Relaxed structures: CdZnO2

In CdZnO2, every Zn atom was replaced by Ni or Cu. Each began in the structure of CdZnO2, and the atoms and the lattice relaxed within its symmetry.

CdZnO2 (P3m1), relaxed in LDA (Quantum ESPRESSO):
{"group": "P3m1", "cell": {"a": 3.324, "c": 5.583}, "sites": [["Cd", "1c", "2/3", "1/3", 0.0128], ["O", "1a", 0, 0, 0.845], ["O", "1c", "2/3", "1/3", 0.4005], ["Zn", "1a", 0, 0, 0.5024]]}

CdCuO2 (P3m1), relaxed in LDA (Quantum ESPRESSO):
{"group": "P3m1", "cell": {"a": 3.265, "c": 5.591}, "sites": [["Cd", "1c", "2/3", "1/3", 0.0168], ["Cu", "1a", 0, 0, 0.4984], ["O", "1a", 0, 0, 0.8399], ["O", "1c", "2/3", "1/3", 0.4056]]}

CdNiO2 (P3m1), held on the lattice of CdZnO2, spin-polarized, relaxed in LDA (Quantum ESPRESSO):
{"group": "P3m1", "cell": {"a": 3.324, "c": 5.583}, "sites": [["Cd", "1c", "2/3", "1/3", 0.0135], ["Ni", "1a", 0, 0, 0.4987], ["O", "1a", 0, 0, 0.8363], ["O", "1c", "2/3", "1/3", 0.4121]]}
